Crystal record: NbPtAg4 (F-43m)

This crystal was modelled from NbPtCu4 (F-43m) by replacing Cu by Ag.

Our DFT code relaxed the cell in r2SCAN, with our DFT code's soft PAW datasets, plane waves to 500 eV, Gaussian smearing of 0.1 eV. A copy was also relaxed with the hybrid HSE06 (our DFT code), PBEsol (our DFT code) and the machine-learned potential PET-OMat-S.

Computing times, on virtual CPUs of a shared Intel Xeon server
Method | k-points | One run
r2SCAN (our DFT code) | 10×10×10 | 86 s on 1 CPU
PBEsol (our DFT code) | 10×10×10 | 64 s on 1 CPU
r2SCAN (our DFT code, second run) | 10×10×10 | 56 s on 1 CPU
r2SCAN-L (VASP) | 10×10×10 | not given
HSE06 (our DFT code) | 8×8×8 | 78 s on 8 CPUs
PET-OMat-S | n/a | under 1 s on 1 CPU
One run is the wall time to compute the 6-atom cell from scratch, at fixed geometry with those k-points, plus any analysis of its bands, orbitals and charges, which differs between methods.

A machine-learned potential finds that this structure, once disturbed, distorts and gains at least 248 meV per atom. HSE06 tends to make a metal's bands too wide and its moments too large, so a GGA is often nearer to measurement. The density of states is a broadened average over interpolated bands, and can be 20% or more from the value at the Fermi level itself.

The crystal is cubic (F-43m). Its primitive cell in fractional coordinates:
a, b, c = 5.259, 5.259, 5.259 Å; α, β, γ = 60°, 60°, 60°
Ag 0.3751 0.8746 0.3751
Ag 0.3751 0.3751 0.8746
Ag 0.3751 0.3751 0.3751
Ag 0.8746 0.3751 0.3751
Nb 0 0 0
Pt 0.75 0.75 0.75

At 0 K, r2SCAN finds it unstable, with imaginary vibration at the zone centre (down to 53i cm⁻¹). In r2SCAN it is unstable against its elements.

Property | Method and value
Formation energy (eV/atom) | r2SCAN gives 0.347, HSE06 gives 0.385, PBEsol gives 0.324, PET-OMat-S gives 0.314
Volume per atom (Å³) | r2SCAN gives 17.14, HSE06 gives 17.19, PBEsol gives 16.73, PET-OMat-S gives 17.57
Density of states at E_F (states/eV per atom) | r2SCAN gives 0.67, HSE06 gives 0.54, PBEsol gives 0.70
Highest phonon at Γ (cm⁻¹) | r2SCAN gives 328, HSE06 gives 326, PBEsol gives 340, PET-OMat-S gives 316

It has no band gap in r2SCAN. It has none in HSE06 either.